Computed properties of Bi3ScS3Te3 (Pm)

This crystal was modelled from Bi3SbS3Te3 (Pm; itself made from Bi2Te3 by substitution) by replacing Sb by Sc.

How was it computed?
Structure relaxed by r2SCAN+rVV10 in the program VASP. Also run on that structure: the hybrid HSE06 (VASP). Relaxed separately: rev-vdW-DF2 (VASP).

Computing times, on virtual CPUs of a shared AMD EPYC server
Method | k-points | One run
r2SCAN+rVV10 (VASP) | 4×7×3 | 3.6 min on 8 CPUs
rev-vdW-DF2 (VASP) | 4×7×3 | 2.6 min on 8 CPUs
HSE06 (VASP) | 2×4×2 | 5.3 min on 16 CPUs
One run is the wall time to compute the 10-atom cell from scratch, at fixed geometry with those k-points, plus any analysis of its bands, orbitals and charges, which differs between methods.

Spin-orbit coupling is left out of the properties listed below, though the crystal holds Bi and Te. The formation energy's elemental references include the S8 molecule.

Where are the atoms?
The crystal is monoclinic (Pm). Its primitive cell in extended XYZ format, in Å:
10
Lattice="7.2382 0 -0.0213 0 4.0964 0 -2.4416 0 9.9537" pbc="T T T"
S 0.226 0 0.088
S 1.277 2.048 2.99
S 3.411 2.048 0.254
Sc 2.246 0 1.683
Te 4.693 0 3.485
Te 0.065 0 6.383
Te 3.578 2.048 6.475
Bi 2.361 0 8.249
Bi -1.159 2.048 8.249
Bi 6.109 2.048 1.863

Sc has 5 S at 2.57 to 2.76 and 1 Te at 3.04 Å.

What does the calculation predict?
Property | Method and value
Band gap (eV) | r2SCAN+rVV10 gives 1.20, HSE06 gives 1.45, rev-vdW-DF2 gives 0.89
Formation energy (eV/atom) | r2SCAN+rVV10 gives −0.756, rev-vdW-DF2 gives −0.691
Volume per atom (Å³) | r2SCAN+rVV10 gives 29.49, rev-vdW-DF2 gives 29.16
Harmonic-mean hole mass (m_e) | r2SCAN+rVV10 gives 0.29

In r2SCAN+rVV10 the gap is indirect; the valence edge is mainly Te p and S p.